Relaxed structures: SiC

In SiC, a fraction x of the C atoms was replaced by Ge. Every composition used one cell of 8 atoms with 4 of these sites, and the atoms and the lattice relaxed.

SiC (F-43m), relaxed in MS2 (GPAW):
{"group": "F-43m", "cell": {"a": 4.364}, "sites": [["C", "4a", 0, 0, 0], ["Si", "4c", 0.25, 0.25, 0.25]]}

Si4GeC3 (P-43m), relaxed in PBEsol (VASP):
{"group": "P-43m", "cell": {"a": 4.654}, "sites": [["C", "3c", 0, 0.5, 0.5], ["Ge", "1a", 0, 0, 0], ["Si", "4e", 0.2733, 0.2733, 0.2733]]}

Si4GeC3 (P-43m), relaxed in MS2 (GPAW):
{"group": "P-43m", "cell": {"a": 4.671}, "sites": [["C", "3c", 0, 0.5, 0.5], ["Ge", "1a", 0, 0, 0], ["Si", "4e", 0.2727, 0.2727, 0.2727]]}

Si2GeC (P-4m2), relaxed in PBEsol (VASP):
{"group": "P-4m2", "cell": {"a": 3.425, "c": 5.086}, "sites": [["C", "1c", 0.5, 0.5, 0.5], ["Ge", "1a", 0, 0, 0], ["Si", "2g", 0, 0.5, 0.695]]}

Si4Ge3C (P-43m), relaxed in PBEsol (VASP):
{"group": "P-43m", "cell": {"a": 5.234}, "sites": [["C", "1b", 0.5, 0.5, 0.5], ["Ge", "3d", 0, 0, 0.5], ["Si", "4e", 0.2782, 0.2782, 0.7218]]}
